Tetragonal RuPt2Zn from first principles

This crystal was modelled from RhPt2Zn (P4/mmm) by replacing Rh by Ru.

Our DFT code relaxed the cell in r2SCAN, with our DFT code's soft PAW datasets, plane waves to 500 eV, Gaussian smearing of 0.1 eV. A copy was also relaxed with the hybrid HSE12s (our DFT code).

Computing times, on virtual CPUs of a shared AMD EPYC server
Method | k-points | One run
r2SCAN (our DFT code) | 10×10×9 | 42 s on 1 CPU
rMS-RPBEl (VASP) | 10×10×9 | not given
SCAN (VASP) | 10×10×9 | not given
HSE12s (our DFT code) | 8×8×7 | 63 s on 2 CPUs
PBEsol+DMFT (w2dynamics) | 16×16×16 | not given
One run is the wall time to compute the 4-atom cell from scratch, at fixed geometry with those k-points, plus any analysis of its bands, orbitals and charges, which differs between methods. DMFT's k-points and times are for primitive cells, which can have fewer atoms, and one run covers its bands and all the iterations of its loop.

The plasma energy is the unscreened one, from the bands' slopes on the Fermi surface, which was sampled on a fine grid of its own, and not on the k-mesh. It is not the plasmon's energy, which is shifted by transitions between bands. Among metals that have been measured, Drude fits to optical data mostly come within 10% of such values for simple and noble metals. They are up to about 40% lower for transition metals and their compounds, and lower still for strongly correlated ones. The mean over directions is a root mean square. Spin-orbit coupling can matter with Pt: in tests on metals with 5d elements, it lowered the plasma energy by 5% typically and 17% at most. The resistivity is only the part that phonons cause in a perfect, ordered crystal, by the Boltzmann equation with harmonic phonons and no thermal expansion. In tests, half of 74 compounds measured 1.1 to 2 times r2SCAN's value, or 1.2 to 2.1 times PBEsol's, in part from their defects. A quarter measured more, carbides often several times as much, and a few about a third less than was computed. Spin-orbit coupling is left out, and can matter with Pt: in tests with Ta, W, Re, Ir and Pt, leaving it out put the resistivity 4 to 36% low. The mean over directions is the inverse of the mean conductivity, and is near a polycrystal's value. HSE12s tends to make a metal's bands too wide and its moments too large, so a GGA is often nearer to measurement. HSE12s is a refit of the screened hybrid HSE06, with more exact exchange of half the range.

Tetragonal, P4/mmm (No. 123), with a = 3.813 Å, c = 3.962 Å
Zn 1c (1/2, 1/2, 0)
Ru 1a (0, 0, 0)
Pt 2e (0, 1/2, 1/2)

At 0 K, r2SCAN finds no imaginary vibration in a supercell of 192 atoms.

Method | Formation energy (eV/atom) | Volume per atom (Å³) | Resistivity from phonons at 300 K (mean over directions), in μΩ cm | Drude plasma energy (mean over directions), in eV
r2SCAN | −0.107 | 14.40 | 17.2 | 5.71
HSE12s | n/a | 14.25 | n/a | n/a

It has no band gap in r2SCAN, and the states at the Fermi level are mainly Ru d and Pt d. It has none in HSE12s either. Dynamical mean-field theory (PBEsol+DMFT in w2dynamics; U = 4.7 eV and J = 0.62 eV on Ru d) describes the paramagnet at 600 K. Such results depend on U and J. The paramagnet is a Fermi liquid. It has a mass enhancement of 1.2 and no large unscreened d moment.